Relaxed structures from a DFT study of interstitial Na in As2Se3 (P21/c)

They can include metastable forms and reference structures, such as a clean host or a free molecule. Learned potentials proposed many of the starting structures, and made any amorphous part.

A periodic cell (As24NaSe36, charge +1), relaxed in r2SCAN+rVV10:
61
Lattice="0 9.9959 0 0.1042 0 12.0943 12.9675 0 0.0064" pbc="T T T"
Na 2.188 0.022 0.055
As 8.149 6.737 0.227
As 12.404 6.76 0.243
As 3.871 6.606 0.295
Se 4.581 8.723 1.188
Se 8.76 8.814 1.248
Se 12.968 8.802 1.38
Se 6.291 2.036 1.494
Se 10.621 2.087 1.492
Se 1.948 2.398 1.497
Se 2.275 5.949 2.01
Se 6.675 5.899 1.993
Se 10.894 5.926 1.963
As 6.082 8.025 2.972
As 10.286 8.046 2.966
As 1.682 8.066 2.993
As 4.888 3.076 3.217
As 9.188 3.074 3.208
As 0.428 3.166 3.268
Se 4.242 0.947 4.156
Se 8.625 0.936 4.188
Se 12.925 0.971 4.171
Se 4.632 7.046 4.669
Se 8.892 7.03 4.687
Se 0.309 7.072 4.715
Se 6.438 3.806 4.916
Se 10.742 3.837 4.906
Se 2.057 3.858 4.913
As 7.134 1.749 5.928
As 2.725 1.764 5.869
As 11.406 1.764 5.914
As 1.75 8.266 6.321
As 6.04 8.257 6.282
As 10.312 8.266 6.274
Se 2.42 6.174 7.28
Se 6.693 6.182 7.294
Se 11.012 6.209 7.284
Se 4.167 2.957 7.476
Se 8.555 2.985 7.515
Se 12.81 2.978 7.528
Se 0.233 9.079 8.038
Se 4.524 9.056 8.025
Se 8.82 9.077 8.014
As 4.048 6.867 8.926
As 8.252 6.939 8.99
As 12.559 6.949 8.983
As 2.79 1.967 9.199
As 7.158 1.97 9.235
As 11.361 1.996 9.225
Se 2.199 4.085 10.181
Se 6.564 4.093 10.239
Se 10.765 4.119 10.207
Se 2.529 7.645 10.695
Se 6.824 7.927 10.71
Se 11.152 7.983 10.704
Se 4.47 1.23 10.817
Se 8.687 1.2 10.95
Se 12.867 1.304 11.008
As 0.602 3.424 11.893
As 5.047 3.268 11.956
As 9.294 3.275 11.975

A periodic cell (As24NaSe36, charge -1), relaxed in r2SCAN+rVV10:
61
Lattice="0 9.9959 0 0.1042 0 12.0943 12.9675 0 0.0064" pbc="T T T"
As 7.988 6.711 0.129
As 12.303 6.789 0.142
As 3.583 6.923 0.119
Na 3.675 4.08 0.958
Se 8.646 8.775 1.178
Se 4.309 8.895 1.22
Se 12.854 8.888 1.165
Se 1.853 1.908 1.432
Se 10.709 1.979 1.454
Se 6.529 1.561 1.551
Se 6.401 5.87 1.812
Se 1.999 6.114 1.843
Se 10.825 5.899 1.867
As 5.891 7.985 2.846
As 10.193 8.019 2.864
As 1.455 8.225 2.881
As 5.114 2.734 3.155
As 0.546 2.994 3.218
As 9.268 2.983 3.151
Se 8.784 0.876 4.23
Se 4.331 0.786 4.342
Se 12.939 0.931 4.287
Se 4.472 6.999 4.554
Se 8.791 7.026 4.581
Se 0.151 7.107 4.602
Se 2.273 3.828 4.733
Se 10.858 3.902 4.733
Se 6.536 3.731 4.803
As 2.809 1.836 5.944
As 11.33 1.906 5.947
As 7.305 1.765 6.008
As 5.921 8.22 6.146
As 1.599 8.285 6.198
As 10.162 8.303 6.195
Se 6.483 6.149 7.225
Se 2.247 6.2 7.192
Se 10.835 6.215 7.209
Se 8.698 3.053 7.408
Se 12.823 3.106 7.467
Se 4.203 3.011 7.589
Se 8.626 9.136 7.827
Se 4.447 9.073 7.885
Se 13.028 9.086 7.913
As 8.1 6.845 8.875
As 3.797 6.959 8.883
As 12.394 6.952 8.881
As 11.369 2.057 9.16
As 2.704 2.023 9.271
As 7.08 2.307 9.524
Se 6.998 4.591 10.17
Se 10.937 4.154 10.269
Se 2.209 4.127 10.382
Se 2.27 7.941 10.546
Se 6.757 7.972 10.614
Se 10.981 7.961 10.604
Se 8.888 1.248 10.81
Se 12.955 1.169 10.797
Se 3.985 0.826 10.885
As 5.566 2.514 11.674
As 0.545 3.173 11.94
As 9.398 3.245 11.969

A periodic cell (As24NaSe36, charge +1), relaxed in r2SCAN+rVV10:
61
Lattice="0 9.9959 0 0.1042 0 12.0943 12.9675 0 0.0064" pbc="T T T"
As 3.817 6.632 0.229
As 8.135 6.683 0.172
As 12.405 6.729 0.185
Na 2.244 9.986 0.204
Se 4.59 8.72 1.143
Se 8.766 8.75 1.201
Se 12.921 8.787 1.309
Se 6.234 1.982 1.463
Se 10.58 2.002 1.471
Se 1.915 2.412 1.488
Se 6.627 5.847 1.909
Se 10.912 5.865 1.902
Se 2.253 5.956 1.954
As 6.073 7.971 2.916
As 10.295 7.974 2.911
As 1.651 8.073 2.925
As 4.856 3.042 3.188
As 9.134 2.99 3.179
As 0.402 3.165 3.262
Se 4.195 0.918 4.117
Se 12.901 0.952 4.13
Se 8.553 0.855 4.151
Se 8.914 6.947 4.634
Se 4.605 7.009 4.603
Se 0.297 7.065 4.649
Se 6.415 3.756 4.882
Se 10.667 3.762 4.892
Se 2.045 3.851 4.896
As 2.701 1.748 5.851
As 7.062 1.682 5.888
As 11.363 1.689 5.88
As 6.024 8.209 6.221
As 10.326 8.198 6.215
As 1.722 8.263 6.264
Se 2.39 6.182 7.248
Se 11.035 6.151 7.241
Se 6.645 6.137 7.255
Se 4.146 2.924 7.467
Se 8.483 2.897 7.488
Se 12.762 2.906 7.496
Se 8.823 9.001 7.944
Se 0.202 9.047 7.988
Se 4.522 9.065 7.952
As 3.996 6.908 8.898
As 8.242 6.876 8.925
As 12.562 6.912 8.945
As 2.739 1.95 9.183
As 7.085 1.896 9.212
As 11.354 1.898 9.209
Se 6.532 4.034 10.202
Se 10.745 4.016 10.191
Se 2.156 4.079 10.155
Se 6.842 7.887 10.647
Se 2.496 7.737 10.659
Se 11.137 7.947 10.653
Se 4.399 1.213 10.819
Se 8.62 1.123 10.922
Se 12.914 1.239 10.969
As 9.26 3.187 11.948
As 5.011 3.252 11.929
As 0.558 3.386 11.86

A periodic cell (As24NaSe36, charge +1), relaxed in r2SCAN+rVV10:
61
Lattice="0 9.9959 0 0.1042 0 12.0943 12.9675 0 0.0064" pbc="T T T"
As 3.805 6.717 0.105
As 8.063 6.743 0.08
As 12.48 6.785 0.131
Se 4.468 8.79 1.116
Se 8.724 8.802 1.11
Se 0.207 8.869 1.099
Se 1.898 2.036 1.365
Se 6.319 1.956 1.39
Se 10.558 2.035 1.422
Se 2.263 5.935 1.84
Se 6.585 5.875 1.811
Se 10.951 5.952 1.834
As 1.813 8.131 2.748
As 6.016 8 2.807
As 10.3 8.069 2.783
As 4.89 2.952 3.094
As 9.105 3.01 3.119
As 0.542 3.051 3.093
Se 4.291 0.857 4.149
Se 8.537 0.89 4.124
Se 12.902 0.942 4.098
Se 4.587 7.011 4.517
Se 8.935 7.016 4.52
Se 0.274 7.364 4.49
Se 2.246 3.784 4.681
Se 6.391 3.783 4.805
Se 10.624 3.744 4.878
As 11.347 1.651 5.821
As 2.789 1.752 5.846
As 7.044 1.737 5.871
Na 0.058 5.024 5.959
As 6.007 8.228 6.111
As 10.273 8.273 6.143
As 1.741 8.398 6.179
Se 2.41 6.286 7.124
Se 6.66 6.182 7.17
Se 10.88 6.256 7.304
Se 12.796 2.719 7.496
Se 4.158 2.975 7.467
Se 8.464 2.956 7.464
Se 8.744 9.104 7.848
Se 0.18 9.132 7.897
Se 4.531 9.075 7.87
As 3.953 6.965 8.887
As 8.174 6.985 8.881
As 12.554 7.025 8.917
As 7.071 1.948 9.19
As 2.75 1.951 9.191
As 11.268 1.93 9.257
Se 2.151 4.082 10.158
Se 6.479 4.068 10.183
Se 10.788 4.109 10.174
Se 2.523 7.962 10.587
Se 6.751 7.983 10.585
Se 11.158 8.008 10.63
Se 4.302 1.171 10.868
Se 8.653 1.194 10.866
Se 12.885 1.192 10.894
As 4.998 3.214 11.912
As 0.608 3.271 11.856
As 9.272 3.263 11.904

A periodic cell (As24NaSe36, charge -1), relaxed in r2SCAN+rVV10:
61
Lattice="0 9.9959 0 0.1042 0 12.0943 12.9675 0 0.0064" pbc="T T T"
As 3.868 6.774 0.11
As 8.036 6.736 0.198
Se 0.142 8.493 0.95
Se 4.429 8.797 1.259
Se 8.6 8.703 1.425
Se 6.403 1.962 1.54
Se 2.026 2.06 1.517
Se 10.762 2.329 1.484
Se 2.382 5.767 1.784
Se 6.472 5.835 1.872
Se 10.556 5.553 1.977
Na 11.38 9.896 2.578
As 1.638 7.86 2.714
As 5.948 7.933 2.948
As 10.032 7.555 3.074
As 0.702 3.221 3.246
As 5.012 2.987 3.267
As 9.412 3.34 3.288
Se 4.325 0.895 4.256
Se 8.938 0.926 4.317
Se 0.23 1.091 4.353
Se 0.234 6.985 4.497
Se 4.523 6.946 4.665
Se 6.583 3.706 4.943
Se 2.303 3.908 4.928
Se 11.032 3.976 4.894
Se 8.67 6.796 4.865
As 7.307 1.622 5.931
As 2.862 1.819 5.982
As 11.562 1.843 6.015
As 1.512 8.372 6.083
As 5.977 8.186 6.212
As 10.302 8.187 6.284
Se 1.998 6.35 7.337
Se 6.592 6.165 7.354
Se 12.767 9.447 7.37
Se 11.047 6.2 7.48
Se 8.6 2.931 7.576
Se 4.329 2.998 7.564
Se 12.941 3.125 7.626
Se 4.44 9.084 7.88
Se 8.765 9.076 7.959
As 3.763 6.993 8.853
As 8.197 6.961 8.985
As 12.493 7.266 9.13
As 7.214 1.899 9.298
As 2.9 1.985 9.266
As 11.55 2.031 9.279
Se 6.605 4.023 10.288
Se 2.375 4.106 10.278
Se 10.801 4.135 10.26
Se 2.539 8.025 10.662
Se 6.771 7.994 10.681
Se 10.861 8.132 10.688
Se 4.429 1.141 10.953
Se 8.775 1.138 10.996
Se 0.123 1.27 10.957
As 12.193 6.551 11.855
As 5.097 3.171 12.024
As 0.812 3.323 11.986
As 9.303 3.272 11.962

A periodic cell (As48NaSe72, charge +1), relaxed in r2SCAN+rVV10:
121
Lattice="0.1042 9.9959 12.0943 -0.1042 9.9959 -12.0943 -12.9675 9.9959 -0.0064" pbc="T T T"
Se -2.503 12.069 -10.64
Se -6.413 15.879 -10.194
As -11.383 17.967 -9.193
As -3.923 13.051 -8.912
Se -0.181 10.944 -7.95
Se -4.493 10.918 -7.936
Se -12.774 16.999 -7.469
Se -8.447 17.013 -7.505
Se -6.673 13.799 -7.232
Se -2.347 13.811 -7.226
As -1.697 11.742 -6.198
As -5.983 11.753 -6.197
As -10.355 21.743 -6.223
As -2.766 8.245 -5.904
As -11.37 18.254 -5.884
As -7.061 18.254 -5.897
Se -2.075 6.2 -4.867
Se -10.715 16.198 -4.858
Se -6.406 16.2 -4.863
Se -2.1 16.203 -4.864
Se -8.942 12.999 -4.639
Se -4.56 12.999 -4.624
Se -0.293 12.96 -4.597
Se -8.943 22.934 -4.61
Se -4.256 9.079 -4.165
Se -12.898 19.092 -4.185
Se -8.581 19.091 -4.185
Se -4.26 19.1 -4.177
As -4.828 6.947 -3.188
As -0.515 6.976 -3.183
As -0.531 16.939 -3.183
As -9.149 16.971 -3.178
As -4.839 16.976 -3.186
As -10.333 12.031 -2.915
As -5.961 11.995 -2.9
As -1.698 11.954 -2.864
As -10.344 21.907 -2.879
As -6.024 21.941 -2.864
Se -2.339 4.121 -1.908
Se -10.932 14.145 -1.917
Se -6.545 14.117 -1.89
Se -2.271 14.081 -1.872
Se -10.91 24.035 -1.899
Se -6.245 7.932 -1.459
Se -1.926 7.992 -1.462
Se -10.57 17.983 -1.464
Se -6.251 17.984 -1.461
Se -1.926 17.967 -1.448
Se -8.652 11.269 -1.311
Se -4.435 11.198 -1.202
Se -0.13 11.176 -1.193
Se -8.762 21.151 -1.205
Se -4.442 21.186 -1.185
Se -0.224 1.307 -1.127
As -3.822 3.263 -0.156
As -8.057 13.298 -0.167
As -12.507 13.415 -0.207
As -12.427 23.223 -0.168
As -8.125 23.205 -0.159
As -3.78 13.244 -0.144
Na -10.806 10.011 -0.004
As -4.862 16.752 0.138
As -4.823 6.741 0.151
As -0.519 6.795 0.154
As -0.586 16.7 0.16
As -9.185 16.769 0.156
As -9.109 26.583 0.191
Se -8.423 8.701 1.122
Se -4.203 8.809 1.18
Se -12.851 18.845 1.193
Se -8.513 18.82 1.186
Se -4.208 18.798 1.197
Se 0.009 18.73 1.303
Se -6.719 12.029 1.441
Se -2.392 12.009 1.455
Se -11.05 12.357 1.463
Se -11.042 22.01 1.451
Se -6.719 22.005 1.456
Se -2.029 5.932 1.874
Se -6.371 15.914 1.866
Se -2.097 15.878 1.884
Se -10.703 15.959 1.887
Se -10.681 25.849 1.901
As -6.898 8.003 2.89
As -2.622 8.054 2.858
As -6.946 18.041 2.858
As -2.682 17.999 2.895
As -11.268 18.087 2.866
As -3.804 13.017 3.179
As -12.551 13.133 3.249
As -8.113 13.057 3.178
As -12.464 23.021 3.166
As -8.128 23.021 3.178
Se -8.735 10.932 4.136
Se -4.384 10.894 4.172
Se -0.063 10.903 4.178
Se -8.715 20.901 4.172
Se -4.026 7.035 4.586
Se -8.351 17.035 4.59
Se -4.083 16.995 4.618
Se -12.668 17.059 4.597
Se -10.898 23.795 4.845
Se -10.906 13.828 4.876
Se -6.543 13.791 4.858
Se -2.239 13.795 4.856
As -5.899 11.733 5.894
As -1.583 11.741 5.89
As -10.242 21.74 5.871
As -2.642 8.265 6.194
As -11.258 18.25 6.211
As -6.948 18.252 6.191
Se -10.601 16.17 7.208
Se -6.301 16.183 7.221
Se -4.514 12.963 7.502
Se -0.199 12.983 7.499
Se -12.774 19.065 7.946
Se -8.463 19.055 7.942
As -8.959 16.869 8.836
As -1.644 11.998 9.197
Se -6.511 14.068 10.214
Se -10.46 17.653 10.62

A periodic cell (As48NaSe72, charge -1), relaxed in r2SCAN+rVV10:
121
Lattice="0.1042 9.9959 12.0943 -0.1042 9.9959 -12.0943 -12.9675 9.9959 -0.0064" pbc="T T T"
Se -2.407 11.98 -10.662
Se -6.448 15.847 -10.264
As -11.389 17.998 -9.25
As -3.797 13.003 -8.914
Se -4.329 10.884 -7.913
Se -0.084 10.915 -7.854
Se -12.789 17.011 -7.505
Se -8.437 16.965 -7.531
Se -2.175 13.852 -7.331
Se -6.502 13.755 -7.205
As -1.654 11.837 -6.159
As -10.259 21.793 -6.202
As -5.769 11.743 -6.084
As -2.774 8.283 -5.902
As -11.375 18.246 -5.93
As -6.997 18.212 -5.949
Se -2.096 6.233 -4.859
Se -2.147 16.199 -4.876
Se -6.544 16.149 -4.821
Se -10.722 16.22 -4.835
Se -4.319 12.951 -4.675
Se -0.189 13.056 -4.612
Se -8.819 12.951 -4.479
Se -8.54 19.14 -4.267
Se -4.363 19.092 -4.266
Se -4.31 9.095 -4.189
Se -12.901 19.122 -4.229
As -4.867 6.956 -3.22
As -0.539 7.029 -3.189
As -4.904 16.802 -3.186
As -0.58 16.939 -3.206
As -9.144 17.061 -3.203
As -1.592 12.034 -2.869
As -10.238 21.975 -2.875
As -5.923 21.978 -2.861
As -10.356 11.983 -2.818
As -5.966 12.297 -2.547
Se -6.084 14.584 -1.902
Se -10.809 24.082 -1.853
Se -2.23 4.122 -1.842
Se -2.096 14.145 -1.815
Se -10.83 14.105 -1.72
Se -6.268 7.947 -1.475
Se -1.969 8.048 -1.489
Se -1.971 17.937 -1.455
Se -6.217 17.974 -1.465
Se -10.6 18.175 -1.539
Se -0.112 1.183 -1.24
Se -9.109 10.768 -1.195
Se -4.166 11.255 -1.241
Se -12.96 21.204 -1.229
Se -8.658 21.176 -1.215
Se -4.342 21.173 -1.212
As -7.498 12.439 -0.424
As -3.724 3.221 -0.123
As -12.472 13.204 -0.138
As -3.607 13.247 -0.094
As -12.342 23.234 -0.135
As -8.031 23.207 -0.112
As -4.853 6.706 0.099
As -0.543 6.856 0.118
As -4.878 16.726 0.147
As -0.56 16.721 0.144
As -9.251 17.023 0.095
As -9.201 26.641 0.14
Na -9.165 14.168 0.919
Se -4.196 8.757 1.146
Se -8.559 8.72 1.167
Se -0.016 8.927 1.208
Se -4.272 18.793 1.219
Se -12.857 28.772 1.17
Se -8.524 18.955 1.256
Se -11.067 11.942 1.424
Se -6.397 11.496 1.527
Se -2.202 11.999 1.499
Se -10.942 22.013 1.484
Se -6.626 21.988 1.486
Se -2.015 5.908 1.828
Se -6.481 15.885 1.821
Se -10.863 16.156 1.792
Se -2.067 15.906 1.887
Se -10.721 25.851 1.879
As -6.952 7.967 2.825
As -2.669 7.995 2.861
As -6.977 17.992 2.88
As -2.667 18.036 2.861
As -11.396 18.223 2.896
As -7.835 12.676 3.087
As -12.395 13.005 3.199
As -3.666 12.98 3.181
As -12.315 23.046 3.224
As -7.991 23.012 3.249
Se -12.929 20.941 4.239
Se -8.634 10.748 4.275
Se -4.18 10.874 4.259
Se -8.625 20.905 4.258
Se -4.073 6.988 4.576
Se -8.428 16.999 4.572
Se -4.047 17.019 4.601
Se -12.717 17.099 4.602
Se -10.677 13.808 4.721
Se -6.442 13.698 4.773
Se -2.147 13.837 4.862
Se -10.743 23.814 4.901
As -5.747 11.716 5.939
As -1.505 11.802 5.939
As -10.111 21.769 5.983
As -2.717 8.28 6.192
As -7.015 18.212 6.169
As -11.295 18.271 6.222
Se -10.666 16.172 7.187
Se -6.312 16.152 7.191
Se -8.74 13.01 7.487
Se -4.434 13.044 7.518
Se -0.127 13.058 7.524
Se -8.462 19.027 7.936
Se -12.817 19.083 7.943
As -9.085 16.878 8.878
As -1.568 12.021 9.2
Se -6.414 14.083 10.264
Se -10.551 17.762 10.618

A periodic cell (As24NaSe36, charge +1), relaxed in r2SCAN+rVV10:
61
Lattice="0 9.9959 0 0.1042 0 12.0943 12.9675 0 0.0064" pbc="T T T"
As 8.197 6.633 0.156
As 3.908 6.69 0.155
As 12.611 6.752 0.197
Se 8.845 8.735 1.105
Se 4.637 8.782 1.086
Se 0.269 8.886 1.081
Se 1.854 2.135 1.306
Se 6.153 2.01 1.358
Se 10.498 2.01 1.382
Se 6.684 5.871 1.902
Se 2.369 6.032 1.935
Se 11.1 5.963 1.961
As 1.961 8.287 2.715
As 6.133 8.026 2.844
As 10.401 8.099 2.835
As 8.953 2.919 3.034
As 0.49 3.131 3.011
As 4.783 3.067 3.075
Se 8.38 0.801 4.046
Se 12.852 1.035 4.009
Se 4.121 0.958 4.062
Se 9.036 7.034 4.573
Se 4.664 7.085 4.561
Se 0.473 7.708 4.562
Se 2.106 3.884 4.689
Se 6.332 3.769 4.795
Se 10.318 3.644 4.891
Na 12.539 5.204 5.011
As 11.302 1.629 5.773
As 6.917 1.671 5.8
As 2.647 1.815 5.799
As 6.131 8.195 6.203
As 10.376 8.259 6.229
As 1.955 8.461 6.348
Se 2.453 6.25 7.135
Se 6.784 6.096 7.163
Se 11.062 6.194 7.256
Se 8.355 2.803 7.44
Se 4.076 2.945 7.434
Se 12.671 2.876 7.382
Se 4.702 8.992 8.007
Se 8.868 9.003 7.966
Se 0.281 9.095 8.004
As 4.032 6.842 8.888
As 8.311 6.837 8.891
As 12.699 6.927 8.919
As 2.634 1.932 9.132
As 11.255 1.902 9.148
As 6.958 1.823 9.177
Se 6.412 3.981 10.107
Se 10.679 4.036 10.104
Se 2.039 4.082 10.057
Se 6.892 7.814 10.615
Se 2.63 7.874 10.603
Se 11.253 7.867 10.645
Se 8.561 1.107 10.85
Se 12.845 1.198 10.829
Se 4.15 1.175 10.859
As 4.877 3.244 11.834
As 9.186 3.192 11.84
As 0.511 3.302 11.773

A periodic cell (As48NaSe72, charge -1), relaxed in r2SCAN+rVV10:
121
Lattice="0.1042 9.9959 12.0943 -0.1042 9.9959 -12.0943 -12.9675 9.9959 -0.0064" pbc="T T T"
Se -2.561 11.996 -10.599
Se -6.486 15.883 -10.288
As -11.388 17.985 -9.278
As -3.975 12.999 -8.873
Se -4.594 10.893 -7.88
Se -0.191 10.892 -7.881
Se -4.147 16.888 -7.478
Se -8.458 17.013 -7.534
Se -12.824 17.077 -7.52
Se -6.74 13.807 -7.25
Se -2.379 13.771 -7.221
As -1.713 11.724 -6.166
As -6.12 11.766 -6.172
As -10.297 21.705 -6.193
As -7.034 18.241 -5.958
As -2.768 8.301 -5.908
As -11.405 18.281 -5.942
Se -2.13 6.232 -4.884
Se -10.739 16.214 -4.913
Se -6.357 16.195 -4.897
Se -2.065 16.118 -4.829
Se -0.311 12.947 -4.577
Se -4.688 12.971 -4.583
Se -8.946 13.062 -4.558
Se -8.885 22.932 -4.623
Se -4.167 19.094 -4.257
Se -4.276 9.136 -4.177
Se -12.885 19.114 -4.187
Se -8.53 19.08 -4.229
As -9.135 16.946 -3.264
As -4.877 7.007 -3.223
As -0.52 6.981 -3.241
As -0.499 16.908 -3.166
As -4.791 16.997 -3.227
As -10.336 12.026 -2.87
As -6.105 11.982 -2.853
As -10.313 21.971 -2.885
As -6.017 21.996 -2.878
As -1.743 12.004 -2.83
Se -2.393 14.166 -1.953
Se -10.859 24.118 -1.954
Se -6.672 14.12 -1.878
Se -2.313 4.123 -1.8
Se -10.944 14.115 -1.807
Se -6.274 8.021 -1.486
Se -1.898 7.97 -1.472
Se -10.526 17.949 -1.529
Se -6.224 18.015 -1.52
Se -1.939 17.988 -1.477
Se -0.143 1.199 -1.159
Se -8.778 11.216 -1.177
Se -4.503 11.256 -1.156
Se -0.147 11.292 -1.166
Se -8.74 21.173 -1.227
Se -4.443 21.194 -1.219
As -3.975 13.416 -0.258
As -12.37 23.353 -0.17
As -3.845 3.234 -0.108
As -12.447 13.231 -0.1
As -8.136 13.262 -0.117
As -8.157 23.221 -0.141
As -0.513 6.661 0.046
As -4.9 6.736 0.065
As -9.117 16.734 0.075
As -4.83 16.82 0.118
As -0.576 16.776 0.146
As -9.205 26.798 0.086
Se -12.644 18.675 1.053
Se -4.195 8.728 1.212
Se -8.507 8.836 1.177
Se -8.56 18.792 1.164
Se -4.274 18.886 1.184
Se -12.861 28.823 1.183
Se -2.401 12.553 1.39
Se -11.069 22.108 1.436
Se -11.047 12 1.495
Se -6.681 12.077 1.471
Se -6.784 21.995 1.473
Se -2.012 5.763 1.767
Se -10.593 15.807 1.803
Se -6.35 15.928 1.824
Se -10.726 25.862 1.795
Se -2.102 16.019 1.896
Na -1.416 10.308 2.508
As -6.949 8.008 2.822
As -6.973 18.029 2.836
As -2.687 7.781 2.858
As -11.199 17.89 2.851
As -2.677 18.148 2.852
As -12.419 23.326 3.11
As -12.454 13.011 3.219
As -8.124 13.032 3.198
As -8.241 23.023 3.188
As -3.765 13.269 3.303
Se -4.328 11.024 4.094
Se -8.701 10.893 4.155
Se -8.805 20.909 4.219
Se -12.679 16.892 4.515
Se -8.366 16.991 4.562
Se -4.057 17.088 4.582
Se -12.728 20.725 4.648
Se -10.854 23.881 4.766
Se -10.876 13.771 4.888
Se -6.576 13.805 4.89
Se -2.051 13.792 4.882
As -5.838 11.754 5.886
As -10.332 21.772 5.943
As -1.449 11.662 6.012
As -11.387 18.277 6.114
As -2.54 8.181 6.161
As -7.015 18.286 6.156
Se -6.354 16.237 7.214
Se -10.741 16.193 7.253
Se -4.494 13.021 7.492
Se -0.155 13.037 7.591
Se 0.025 9.055 7.796
Se -8.559 19.114 7.837
As -9.148 16.987 8.862
As -1.59 12.022 9.272
Se -6.516 14.099 10.237
Se -10.517 18.014 10.609

A periodic cell (As24NaSe36, charge -1), relaxed in r2SCAN+rVV10:
61
Lattice="0 9.9959 0 0.1042 0 12.0943 12.9675 0 0.0064" pbc="T T T"
As 8.028 6.751 0.048
As 12.442 6.843 0.121
As 3.695 7.041 0.077
Se 0.083 8.896 1.159
Se 4.052 8.994 1.236
Se 6.145 5.73 1.306
Se 8.625 8.717 1.266
Se 6.291 1.973 1.478
Se 1.918 2.115 1.468
Se 10.597 2.063 1.494
Se 10.917 5.932 1.825
Se 2.17 5.977 1.77
As 10.39 8.046 2.838
As 1.74 8.118 2.772
Na 6.342 9.074 2.92
As 4.913 3.037 3.217
As 9.13 3.029 3.199
As 0.556 3.152 3.204
As 6.41 5.978 3.61
Se 4.212 0.896 4.212
Se 8.674 0.853 4.23
Se 12.936 1.016 4.199
Se 0.233 7.023 4.514
Se 4.502 7.234 4.532
Se 9.061 7.164 4.654
Se 2.177 3.88 4.839
Se 6.485 3.613 4.931
Se 10.657 3.855 4.882
As 2.764 1.822 5.926
As 11.419 1.829 5.921
As 7.146 1.471 6.015
As 1.613 8.222 6.109
As 5.984 8.254 6.17
As 10.509 8.331 6.245
Se 2.206 6.199 7.222
Se 6.628 6.167 7.216
Se 11.046 6.245 7.264
Se 8.473 2.882 7.524
Se 4.221 3.01 7.501
Se 12.797 3.076 7.515
Se 4.441 9.104 7.833
Se 8.827 9.097 7.855
Se 0.182 9.16 7.872
As 8.226 6.96 8.841
As 3.762 7.024 8.88
As 12.602 7.051 8.939
As 2.782 2.038 9.212
As 11.41 2.037 9.239
As 7.112 1.872 9.27
Se 6.524 4.005 10.23
Se 10.769 4.134 10.249
Se 2.241 4.155 10.257
Se 6.829 8.011 10.528
Se 2.338 8.135 10.47
Se 11.12 8.058 10.613
Se 4.265 1.142 10.887
Se 8.711 1.159 10.948
Se 12.985 1.294 10.914
As 4.987 3.167 11.946
As 0.662 3.354 11.939
As 9.272 3.246 11.968

A periodic cell (As48NaSe72, charge -1), relaxed in r2SCAN+rVV10:
121
Lattice="0.1042 9.9959 12.0943 -0.1042 9.9959 -12.0943 -12.9675 9.9959 -0.0064" pbc="T T T"
Se -2.496 11.997 -10.612
Se -6.475 15.847 -10.287
As -11.398 18.001 -9.268
As -3.909 13.02 -8.907
Se -4.476 10.907 -7.853
Se -0.161 10.922 -7.888
Se -8.473 16.936 -7.555
Se -12.83 17.024 -7.548
Se -6.67 13.817 -7.23
Se -2.358 13.8 -7.227
As -6.036 11.768 -6.162
As -1.671 11.759 -6.168
As -10.311 21.707 -6.174
As -11.384 18.232 -5.955
As -7.068 18.155 -5.941
As -2.56 8.326 -5.828
Se -1.994 6.221 -4.873
Se -10.765 16.17 -4.923
Se -6.434 16.113 -4.847
Se -2.124 16.132 -4.838
Se -8.952 12.966 -4.575
Se -4.633 12.957 -4.564
Se -0.296 13 -4.567
Se -8.893 22.927 -4.584
Se -8.589 19.05 -4.26
Se -4.263 19.032 -4.256
Se -12.843 19.094 -4.2
Se -4.176 9.086 -4.15
As -4.798 6.934 -3.245
As -0.419 6.972 -3.169
As -4.859 16.937 -3.218
As -9.264 16.981 -3.196
As -0.558 16.962 -3.182
As -1.71 11.973 -2.854
As -10.347 21.964 -2.876
As -10.356 11.947 -2.844
As -6.023 11.896 -2.849
As -6.029 21.858 -2.806
Se -2.297 4.065 -1.854
Se -10.949 24.08 -1.857
Se -6.628 13.994 -1.831
Se -10.893 14.065 -1.826
Se -2.339 14.07 -1.827
Se -10.716 18.061 -1.609
Se -6.232 7.904 -1.512
Se -1.894 7.96 -1.485
Se -6.258 18.03 -1.545
Se -1.969 17.989 -1.46
Se -0.124 1.188 -1.175
Se -8.791 11.095 -1.206
Se -4.433 11.13 -1.197
Se -0.149 11.189 -1.183
Se -8.865 21.137 -1.156
Se -4.442 21.134 -1.118
As -8.158 23.203 -0.171
As -3.797 3.22 -0.126
As -8.121 13.118 -0.097
As -12.435 13.233 -0.129
As -3.848 13.185 -0.114
As -12.474 23.238 -0.143
As -4.835 6.7 0.101
As -0.476 6.756 0.129
As -4.955 16.743 0.051
As -0.583 16.736 0.128
As -9.22 16.968 0.095
As -9.202 26.691 0.119
Se -12.852 28.779 1.15
Se -8.526 8.75 1.155
Se -4.203 8.746 1.162
Se -12.86 18.811 1.172
Se -8.853 18.929 1.237
Se -6.77 15.637 1.337
Se -4.367 18.705 1.277
Se -6.727 11.848 1.474
Se -11.051 11.99 1.47
Se -2.432 11.969 1.481
Se -11.089 22.007 1.468
Se -6.742 22.054 1.481
Se -2.021 5.861 1.816
Se -10.737 15.9 1.787
Se -10.732 25.869 1.837
Se -2.09 15.904 1.866
As -6.957 7.961 2.825
As -2.617 7.964 2.826
As -11.212 18.029 2.789
As -2.627 18.034 2.855
Na -6.625 19.101 2.985
As -8.065 12.933 3.23
As -3.883 12.924 3.218
As -12.405 13.041 3.207
As -12.498 23.004 3.195
As -8.158 23.078 3.192
As -6.55 15.953 3.638
Se -8.713 10.798 4.233
Se -4.35 10.76 4.218
Se -0.102 10.889 4.2
Se -8.775 20.949 4.162
Se -4.025 6.945 4.55
Se -12.704 16.933 4.533
Se -8.434 17.291 4.557
Se -3.963 17.177 4.68
Se -6.499 13.556 4.942
Se -10.802 13.778 4.855
Se -2.326 13.761 4.88
Se -10.925 23.794 4.864
As -1.623 11.723 5.923
As -10.264 21.754 5.928
As -5.871 11.41 5.997
As -2.621 8.171 6.147
As -11.361 18.154 6.132
As -6.982 18.288 6.219
Se -6.293 16.187 7.183
Se -10.757 16.134 7.259
Se -4.541 12.813 7.533
Se -0.223 12.962 7.516
Se -8.546 19.045 7.92
Se -12.856 19.063 7.87
As -9.135 16.907 8.874
As -1.608 11.941 9.251
Se -6.5 14.013 10.222
Se -10.501 17.926 10.626
